Relaxed structures: CdSnO3

A uniaxial stress strained CdSnO3 along [1-100]. Positive strain is tensile. The atoms and the rest of the lattice relaxed, so that the only stress is the imposed one.

CdSnO3 (R-3), relaxed in HSE06:
{"group": "R-3", "cell": {"a": 5.463, "c": 15.071}, "sites": [["Cd", "6c", 0, 0, 0.1339], ["O", "18f", 0.0195, 0.6355, 0.9241], ["Sn", "6c", 0, 0, 0.3453]]}

CdSnO3 (R-3), relaxed in r2SCAN+D3(BJ)-ATM:
{"group": "R-3", "cell": {"a": 5.467, "c": 14.967}, "sites": [["Cd", "6c", 0, 0, 0.1342], ["O", "18f", 0.0203, 0.6355, 0.9233], ["Sn", "6c", 0, 0, 0.3459]]}

CdSnO3 (R-3), -2.4% uniaxial strain along [1-100], relaxed in HSE06:
{"group": "P-1", "cell": {"a": 5.379, "b": 5.381, "c": 5.94, "alpha": 116.72, "beta": 91.31, "gamma": 118.26}, "sites": [["Cd", "2i", 0.1398, 0.2699, 0.4047], ["O", "2i", 0.0536, 0.7645, 0.2259], ["O", "2i", 0.2891, 0.8347, 0.7735], ["O", "2i", 0.4618, 0.5161, 0.2293], ["Sn", "2i", 0.3438, 0.6921, 0.0351]]}

CdSnO3 (R-3), -2.4% uniaxial strain along [1-100], relaxed in PBEsol:
{"group": "P-1", "cell": {"a": 5.397, "b": 5.399, "c": 5.918, "alpha": 117.05, "beta": 91.2, "gamma": 118.27}, "sites": [["Cd", "2i", 0.1392, 0.2699, 0.404], ["O", "2i", 0.0528, 0.7666, 0.2301], ["O", "2i", 0.2872, 0.8301, 0.7692], ["O", "2i", 0.4627, 0.5173, 0.2329], ["Sn", "2i", 0.3446, 0.6938, 0.0376]]}

CdSnO3 (R-3), -2.4% uniaxial strain along [1-100], relaxed in r2SCAN:
{"group": "P-1", "cell": {"a": 5.391, "b": 5.392, "c": 5.933, "alpha": 116.95, "beta": 91.14, "gamma": 118.27}, "sites": [["Cd", "2i", 0.1398, 0.2712, 0.406], ["O", "2i", 0.053, 0.765, 0.2281], ["O", "2i", 0.289, 0.8326, 0.7716], ["O", "2i", 0.462, 0.5171, 0.2307], ["Sn", "2i", 0.3442, 0.693, 0.0364]]}

CdSnO3 (R-3), -2.4% uniaxial strain along [1-100], relaxed in r2SCAN+D3(BJ)-ATM:
{"group": "P-1", "cell": {"a": 5.383, "b": 5.384, "c": 5.916, "alpha": 117.0, "beta": 91.12, "gamma": 118.27}, "sites": [["Cd", "2i", 0.1397, 0.2711, 0.4057], ["O", "2i", 0.053, 0.7652, 0.2287], ["O", "2i", 0.2889, 0.8322, 0.771], ["O", "2i", 0.4622, 0.5174, 0.2312], ["Sn", "2i", 0.3443, 0.6933, 0.0367]]}

CdSnO3 (R-3), -1.2% uniaxial strain along [1-100], relaxed in HSE06:
{"group": "P-1", "cell": {"a": 5.421, "b": 5.422, "c": 5.936, "alpha": 117.07, "beta": 90.68, "gamma": 119.14}, "sites": [["Cd", "2i", 0.137, 0.269, 0.4033], ["O", "2i", 0.0551, 0.7662, 0.2267], ["O", "2i", 0.2888, 0.8315, 0.7729], ["O", "2i", 0.461, 0.5162, 0.2284], ["Sn", "2i", 0.3446, 0.6914, 0.0356]]}

CdSnO3 (R-3), -1.2% uniaxial strain along [1-100], relaxed in PBEsol:
{"group": "P-1", "cell": {"a": 5.44, "b": 5.44, "c": 5.912, "alpha": 117.36, "beta": 90.61, "gamma": 119.14}, "sites": [["Cd", "2i", 0.1364, 0.2686, 0.4023], ["O", "2i", 0.0546, 0.7684, 0.2309], ["O", "2i", 0.2866, 0.827, 0.7687], ["O", "2i", 0.4624, 0.5177, 0.2323], ["Sn", "2i", 0.3454, 0.6931, 0.0381]]}

CdSnO3 (R-3), -1.2% uniaxial strain along [1-100], relaxed in r2SCAN:
{"group": "P-1", "cell": {"a": 5.434, "b": 5.434, "c": 5.928, "alpha": 117.25, "beta": 90.59, "gamma": 119.14}, "sites": [["Cd", "2i", 0.1371, 0.2699, 0.4044], ["O", "2i", 0.0547, 0.7667, 0.2288], ["O", "2i", 0.2884, 0.8296, 0.771], ["O", "2i", 0.4617, 0.5174, 0.2302], ["Sn", "2i", 0.345, 0.6923, 0.0369]]}

CdSnO3 (R-3), -1.2% uniaxial strain along [1-100], relaxed in r2SCAN+D3(BJ)-ATM:
{"group": "P-1", "cell": {"a": 5.425, "b": 5.425, "c": 5.91, "alpha": 117.29, "beta": 90.58, "gamma": 119.14}, "sites": [["Cd", "2i", 0.137, 0.2698, 0.404], ["O", "2i", 0.0548, 0.767, 0.2294], ["O", "2i", 0.2883, 0.8291, 0.7704], ["O", "2i", 0.462, 0.5178, 0.2307], ["Sn", "2i", 0.3451, 0.6925, 0.0373]]}

CdSnO3 (R-3), +1.2% uniaxial strain along [1-100], relaxed in HSE06:
{"group": "P-1", "cell": {"a": 5.434, "b": 5.505, "c": 5.921, "alpha": 62.33, "beta": 89.94, "gamma": 60.43}, "sites": [["Cd", "2i", 0.1339, 0.7355, 0.4004], ["O", "2i", 0.0542, 0.2343, 0.2279], ["O", "2i", 0.2892, 0.169, 0.7735], ["O", "2i", 0.4594, 0.4833, 0.2285], ["Sn", "2i", 0.3464, 0.3077, 0.0362]]}

CdSnO3 (R-3), +1.2% uniaxial strain along [1-100], relaxed in PBEsol:
{"group": "P-1", "cell": {"a": 5.453, "b": 5.524, "c": 5.892, "alpha": 62.09, "beta": 62.52, "gamma": 60.43}, "sites": [["Cd", "2i", 0.1337, 0.135, 0.6009], ["O", "2i", 0.054, 0.4636, 0.768], ["O", "2i", 0.2867, 0.943, 0.231], ["O", "2i", 0.4611, 0.7142, 0.7675], ["Sn", "2i", 0.3473, 0.3447, 0.9612]]}

CdSnO3 (R-3), +1.2% uniaxial strain along [1-100], relaxed in r2SCAN:
{"group": "P-1", "cell": {"a": 5.447, "b": 5.518, "c": 5.908, "alpha": 62.24, "beta": 62.66, "gamma": 60.43}, "sites": [["Cd", "2i", 0.1343, 0.1357, 0.5988], ["O", "2i", 0.0543, 0.4632, 0.7701], ["O", "2i", 0.2886, 0.9429, 0.2288], ["O", "2i", 0.4604, 0.7122, 0.7698], ["Sn", "2i", 0.3469, 0.3444, 0.9623]]}

CdSnO3 (R-3), +1.2% uniaxial strain along [1-100], relaxed in r2SCAN+D3(BJ)-ATM:
{"group": "P-1", "cell": {"a": 5.438, "b": 5.509, "c": 5.888, "alpha": 62.21, "beta": 62.61, "gamma": 60.43}, "sites": [["Cd", "2i", 0.1343, 0.1355, 0.599], ["O", "2i", 0.0544, 0.4635, 0.7695], ["O", "2i", 0.2885, 0.9429, 0.2294], ["O", "2i", 0.4606, 0.7123, 0.7692], ["Sn", "2i", 0.347, 0.3445, 0.9619]]}

CdSnO3 (R-3), +2.4% uniaxial strain along [1-100], relaxed in HSE06:
{"group": "P-1", "cell": {"a": 5.404, "b": 5.547, "c": 5.91, "alpha": 62.13, "beta": 89.93, "gamma": 60.87}, "sites": [["Cd", "2i", 0.1341, 0.7389, 0.3989], ["O", "2i", 0.0523, 0.2363, 0.228], ["O", "2i", 0.2898, 0.1664, 0.7747], ["O", "2i", 0.4591, 0.4829, 0.2294], ["Sn", "2i", 0.3474, 0.3061, 0.0363]]}

CdSnO3 (R-3), +2.4% uniaxial strain along [1-100], relaxed in PBEsol:
{"group": "P-1", "cell": {"a": 5.424, "b": 5.566, "c": 5.884, "alpha": 61.81, "beta": 62.68, "gamma": 60.86}, "sites": [["Cd", "2i", 0.1339, 0.1365, 0.6024], ["O", "2i", 0.0521, 0.4652, 0.7679], ["O", "2i", 0.2873, 0.9419, 0.2302], ["O", "2i", 0.4605, 0.7145, 0.7666], ["Sn", "2i", 0.3483, 0.3433, 0.961]]}

CdSnO3 (R-3), +2.4% uniaxial strain along [1-100], relaxed in r2SCAN:
{"group": "P-1", "cell": {"a": 5.418, "b": 5.56, "c": 5.898, "alpha": 62.0, "beta": 62.84, "gamma": 60.86}, "sites": [["Cd", "2i", 0.1346, 0.1371, 0.6002], ["O", "2i", 0.0524, 0.465, 0.7699], ["O", "2i", 0.2892, 0.942, 0.228], ["O", "2i", 0.4598, 0.7124, 0.7691], ["Sn", "2i", 0.3479, 0.3429, 0.9621]]}

CdSnO3 (R-3), +2.4% uniaxial strain along [1-100], relaxed in r2SCAN+D3(BJ)-ATM:
{"group": "P-1", "cell": {"a": 5.409, "b": 5.551, "c": 5.877, "alpha": 61.99, "beta": 62.8, "gamma": 60.85}, "sites": [["Cd", "2i", 0.1346, 0.1368, 0.6005], ["O", "2i", 0.0526, 0.4652, 0.7692], ["O", "2i", 0.289, 0.9421, 0.2287], ["O", "2i", 0.4599, 0.7125, 0.7686], ["Sn", "2i", 0.3481, 0.3431, 0.9617]]}

CdSnO3 (R-3), +2.4% uniaxial strain along [1-100], other dimensions held, relaxed in HSE06:
{"group": "P-1", "cell": {"a": 5.463, "b": 5.562, "c": 5.942, "alpha": 62.45, "beta": 62.63, "gamma": 60.58}, "sites": [["Cd", "2i", 0.1292, 0.1347, 0.6018], ["O", "2i", 0.0575, 0.7104, 0.7731], ["O", "2i", 0.2891, 0.5389, 0.227], ["O", "2i", 0.458, 0.0562, 0.7748], ["Sn", "2i", 0.3458, 0.3432, 0.9645]]}

CdSnO3 (R-3), +2.4% uniaxial strain along [1-100], other dimensions held, relaxed in PBEsol:
{"group": "P-1", "cell": {"a": 5.482, "b": 5.581, "c": 5.915, "alpha": 62.21, "beta": 62.39, "gamma": 60.58}, "sites": [["Cd", "2i", 0.1293, 0.1344, 0.6022], ["O", "2i", 0.0573, 0.7132, 0.769], ["O", "2i", 0.2861, 0.5372, 0.2312], ["O", "2i", 0.4602, 0.0559, 0.7704], ["Sn", "2i", 0.3468, 0.344, 0.9618]]}

CdSnO3 (R-3), +2.4% uniaxial strain along [1-100], other dimensions held, relaxed in r2SCAN:
{"group": "P-1", "cell": {"a": 5.476, "b": 5.575, "c": 5.932, "alpha": 62.33, "beta": 62.51, "gamma": 60.58}, "sites": [["Cd", "2i", 0.1299, 0.1351, 0.6003], ["O", "2i", 0.0576, 0.7111, 0.7712], ["O", "2i", 0.2882, 0.5374, 0.2291], ["O", "2i", 0.4598, 0.0561, 0.7725], ["Sn", "2i", 0.3464, 0.3437, 0.9629]]}

CdSnO3 (R-3), +2.4% uniaxial strain along [1-100], other dimensions held, relaxed in r2SCAN+D3(BJ)-ATM:
{"group": "P-1", "cell": {"a": 5.467, "b": 5.566, "c": 5.914, "alpha": 62.29, "beta": 62.47, "gamma": 60.58}, "sites": [["Cd", "2i", 0.1298, 0.135, 0.6004], ["O", "2i", 0.0578, 0.7113, 0.7707], ["O", "2i", 0.288, 0.5371, 0.2297], ["O", "2i", 0.4602, 0.0562, 0.7719], ["Sn", "2i", 0.3466, 0.3438, 0.9625]]}
